FeZnPBr (R3m)

FeZnPBr was built from MnZnPBr (R3m; itself made from MnSe by substitution) by replacing Mn by Fe.

VASP relaxed the cell in rev-vdW-DF2, with PBE PAW potentials (P, Fe, Zn, Br), a 500 eV cutoff, Gaussian smearing of 0.1 eV.

Computing times, on virtual CPUs of a shared server
Method | k-points | One run
rev-vdW-DF2 (VASP) | 12×12×12 | 4 min on 2 CPUs
One run is the wall time to compute the 4-atom cell from scratch, at fixed geometry with those k-points, plus any analysis of its bands, orbitals and charges, which differs between methods.

A machine-learned potential finds that this structure, once disturbed, distorts and gains at least 182 meV per atom. The density of states is a broadened average over interpolated bands, and can be 20% or more from the value at the Fermi level itself. The formation energy's elemental references include the Br2 molecule and orthorhombic P. The Fermi velocity is from interpolated bands, which at times puts it 10 to 20% too low. Bulk FeZnPBr was computed with parallel spins. At its relaxed geometry under rev-vdW-DF2, the lower of two antiparallel starts ends about 65 meV per magnetic atom lower, so the moment, gap and stability given are not the ground state's.

Property | rev-vdW-DF2
Formation energy (eV/atom) | −0.115
Spin moment per atom (μB) | 0.68
Volume per atom (Å³) | 17.52
Density of states at E_F (states/eV per atom) | 0.94
Mean Fermi velocity (10⁵ m/s) | 2.1

It has no band gap in rev-vdW-DF2, and the states at the Fermi level are mainly Fe d.

The crystal is trigonal (R3m). Its primitive cell in POSCAR format:
FeZnPBr
1.0
-3.548 0 0
1.774 -3.0727 0
1.774 1.0242 6.4278
P Fe Zn Br
1 1 1 1
Direct
0.486 0.743 0.229
0.0383 0.0191 0.0574
0.9667 0.4833 0.45
0.509 0.2545 0.7636